Crystal record: BaMgAg2Al (C2)

BaMgAg2Al was built from BaMgAg2Al (I-4m2) by rearranging the Mg and Al atoms into a pattern of space group C2.

r2SCAN: meta-GGA DFT (VASP), gave the structure
PBEsol: plane-wave DFT (VASP), relaxed for itself
PET-OMAD-S: machine-learned potential, relaxed for itself

Computing times, on virtual CPUs of a shared Intel Xeon server
Method | k-points | One run
r2SCAN (VASP) | 6×6×6 | not given
r2SCAN (GPAW) | 6×6×6 | 30 min on 8 CPUs
PBEsol (VASP) | 6×6×6 | not given
PET-OMAD-S | n/a | under 1 s on 1 CPU
One run is the wall time to compute the 15-atom cell from scratch, at fixed geometry with those k-points, plus any analysis of its bands, orbitals and charges, which differs between methods.

The density of states is a broadened average over interpolated bands, and can be 20% or more from the value at the Fermi level itself.

data_BaMgAg2Al
_symmetry_space_group_name_H-M 'C2'
_symmetry_Int_Tables_number 5
_cell_length_a 6.536
_cell_length_b 19.129
_cell_length_c 6.839
_cell_angle_alpha 90
_cell_angle_beta 118.22
_cell_angle_gamma 90
loop_
_atom_site_label
_atom_site_fract_x
_atom_site_fract_y
_atom_site_fract_z
Mg1 0 0.4149 0.5
Mg2 0 0.0859 0.5
Al1 0 0.7481 0.5
Mg3 0 0.9145 0.5
Al2 0 0.5879 0.5
Al3 0 0.2484 0.5
Ag1 0.1242 0.8266 0.2473
Ag2 0.1112 0.5038 0.2434
Ag3 0.1328 0.1697 0.2521
Ba1 0 0.0014 0
Ba2 0 0.6675 0
Ba3 0 0.3312 0

Property | Method and value
Formation energy (eV/atom) | r2SCAN gives −0.212, PBEsol gives −0.218, PET-OMAD-S gives −0.196
Volume per atom (Å³) | r2SCAN gives 25.11, PBEsol gives 24.23, PET-OMAD-S gives 24.23
Bulk modulus (GPa) | PET-OMAD-S gives 45
Density of states within 0.4 eV of E_F (states/eV per atom) | r2SCAN gives 0.55, PBEsol gives 0.59

It has no band gap in r2SCAN.

At 0 K, PET-OMAD-S finds no imaginary vibration in a supercell of 60 atoms.